Relaxed structures: Ga4NP2As

Biaxial strain was applied to Ga4NP2As in the (001) plane. Positive strain is tensile. Indices refer to the conventional cell of the ordered crystal (Cm). The atoms and the rest of the lattice relaxed, so that the only stress is the imposed one.

Ga4NP2As (Cm), relaxed in BEEF-vdW (VASP):
{"group": "Cm", "cell": {"a": 12.483, "b": 3.793, "c": 6.572, "beta": 100.4}, "sites": [["As", "2a", 0.0641, 0, 0.6875], ["Ga", "2a", 0.0026, 0.5, 0.4565], ["Ga", "2a", 0.0094, 0, 0.0406], ["Ga", "2a", 0.2248, 0.5, 0.2456], ["Ga", "2a", 0.2638, 0, 0.7524], ["N", "2a", 0.0616, 0.5, 0.1895], ["P", "2a", 0.3076, 0, 0.4218], ["P", "2a", 0.3162, 0.5, 0.9562]]}

Ga4NP2As (Cm), -1.2% biaxial strain in the (001) plane, relaxed in r2SCAN (our DFT code):
{"group": "Cm", "cell": {"a": 12.157, "b": 3.689, "c": 6.512, "beta": 99.9}, "sites": [["As", "2a", 0.0632, 0, 0.6886], ["Ga", "2a", 0.0034, 0.5, 0.4567], ["Ga", "2a", 0.0103, 0, 0.0426], ["Ga", "2a", 0.2248, 0.5, 0.2439], ["Ga", "2a", 0.2633, 0, 0.7512], ["N", "2a", 0.061, 0.5, 0.1889], ["P", "2a", 0.3076, 0, 0.4223], ["P", "2a", 0.3164, 0.5, 0.9559]]}

Ga4NP2As (Cm), -1.2% biaxial strain in the (001) plane, relaxed in PBEsol (our DFT code):
{"group": "Cm", "cell": {"a": 12.135, "b": 3.681, "c": 6.504, "beta": 99.93}, "sites": [["As", "2a", 0.063, 0, 0.689], ["Ga", "2a", 0.0035, 0.5, 0.4559], ["Ga", "2a", 0.0104, 0, 0.0436], ["Ga", "2a", 0.2244, 0.5, 0.2439], ["Ga", "2a", 0.2638, 0, 0.7511], ["N", "2a", 0.0607, 0.5, 0.188], ["P", "2a", 0.3078, 0, 0.422], ["P", "2a", 0.3163, 0.5, 0.9567]]}

Ga4NP2As (Cm), +1.2% biaxial strain in the (001) plane, relaxed in r2SCAN (our DFT code):
{"group": "Cm", "cell": {"a": 12.452, "b": 3.779, "c": 6.418, "beta": 101.09}, "sites": [["As", "2a", 0.4354, 0.5, 0.3129], ["Ga", "2a", 0.2367, 0.5, 0.2467], ["Ga", "2a", 0.2764, 0, 0.7549], ["Ga", "2a", 0.4901, 0.5, 0.9587], ["Ga", "2a", 0.4975, 0, 0.5436], ["N", "2a", 0.4385, 0, 0.8111], ["P", "2a", 0.183, 0, 0.043], ["P", "2a", 0.1925, 0.5, 0.5792]]}

Ga4NP2As (Cm), +1.2% biaxial strain in the (001) plane, relaxed in PBEsol (our DFT code):
{"group": "Cm", "cell": {"a": 12.43, "b": 3.77, "c": 6.405, "beta": 101.17}, "sites": [["As", "2a", 0.0646, 0, 0.6875], ["Ga", "2a", 0.0025, 0.5, 0.4554], ["Ga", "2a", 0.0101, 0, 0.0425], ["Ga", "2a", 0.2231, 0.5, 0.2451], ["Ga", "2a", 0.2639, 0, 0.7533], ["N", "2a", 0.0612, 0.5, 0.1878], ["P", "2a", 0.3077, 0, 0.4202], ["P", "2a", 0.317, 0.5, 0.9582]]}

Ga4NP2As (Cm), +2.4% biaxial strain in the (001) plane, relaxed in r2SCAN (our DFT code):
{"group": "Cm", "cell": {"a": 12.6, "b": 3.824, "c": 6.375, "beta": 101.69}, "sites": [["As", "2a", 0.4347, 0.5, 0.3134], ["Ga", "2a", 0.2366, 0.5, 0.2457], ["Ga", "2a", 0.2769, 0, 0.7544], ["Ga", "2a", 0.4903, 0.5, 0.9592], ["Ga", "2a", 0.4978, 0, 0.5437], ["N", "2a", 0.4383, 0, 0.8111], ["P", "2a", 0.1827, 0, 0.0425], ["P", "2a", 0.1927, 0.5, 0.58]]}

Ga4NP2As (Cm), +2.4% biaxial strain in the (001) plane, relaxed in PBEsol (our DFT code):
{"group": "Cm", "cell": {"a": 12.577, "b": 3.815, "c": 6.357, "beta": 101.82}, "sites": [["As", "2a", 0.0653, 0, 0.6868], ["Ga", "2a", 0.0021, 0.5, 0.4552], ["Ga", "2a", 0.01, 0, 0.0421], ["Ga", "2a", 0.2225, 0.5, 0.2456], ["Ga", "2a", 0.2639, 0, 0.7544], ["N", "2a", 0.0614, 0.5, 0.1877], ["P", "2a", 0.3076, 0, 0.4192], ["P", "2a", 0.3173, 0.5, 0.959]]}

Ga4NP2As (Cm), +2.4% biaxial strain in the (001) plane, relaxed in BEEF-vdW (VASP):
{"group": "Cm", "cell": {"a": 12.783, "b": 3.884, "c": 6.487, "beta": 101.53}, "sites": [["As", "2a", 0.4346, 0.5, 0.3137], ["Ga", "2a", 0.2361, 0.5, 0.2458], ["Ga", "2a", 0.2763, 0, 0.7534], ["Ga", "2a", 0.4911, 0.5, 0.9606], ["Ga", "2a", 0.4979, 0, 0.5437], ["N", "2a", 0.438, 0, 0.8103], ["P", "2a", 0.1834, 0, 0.0428], ["P", "2a", 0.1926, 0.5, 0.5798]]}

Ga4NP2As (Cm), +2.4% biaxial strain in the (001) plane, other dimensions held, relaxed in r2SCAN (our DFT code):
{"group": "Cm", "cell": {"a": 12.6, "b": 3.824, "c": 6.469, "beta": 100.74}, "sites": [["As", "2a", 0.435, 0.5, 0.3134], ["Ga", "2a", 0.237, 0.5, 0.2467], ["Ga", "2a", 0.2764, 0, 0.7544], ["Ga", "2a", 0.4904, 0.5, 0.959], ["Ga", "2a", 0.4974, 0, 0.5433], ["N", "2a", 0.4379, 0, 0.8097], ["P", "2a", 0.1832, 0, 0.0439], ["P", "2a", 0.1927, 0.5, 0.5795]]}

Ga4NP2As (Cm), +2.4% biaxial strain in the (001) plane, other dimensions held, relaxed in PBEsol (our DFT code):
{"group": "Cm", "cell": {"a": 12.577, "b": 3.815, "c": 6.459, "beta": 100.78}, "sites": [["As", "2a", 0.4351, 0.5, 0.3133], ["Ga", "2a", 0.2364, 0.5, 0.2467], ["Ga", "2a", 0.2768, 0, 0.7544], ["Ga", "2a", 0.4903, 0.5, 0.958], ["Ga", "2a", 0.4975, 0, 0.5441], ["N", "2a", 0.4382, 0, 0.8108], ["P", "2a", 0.1832, 0, 0.0428], ["P", "2a", 0.1925, 0.5, 0.5801]]}
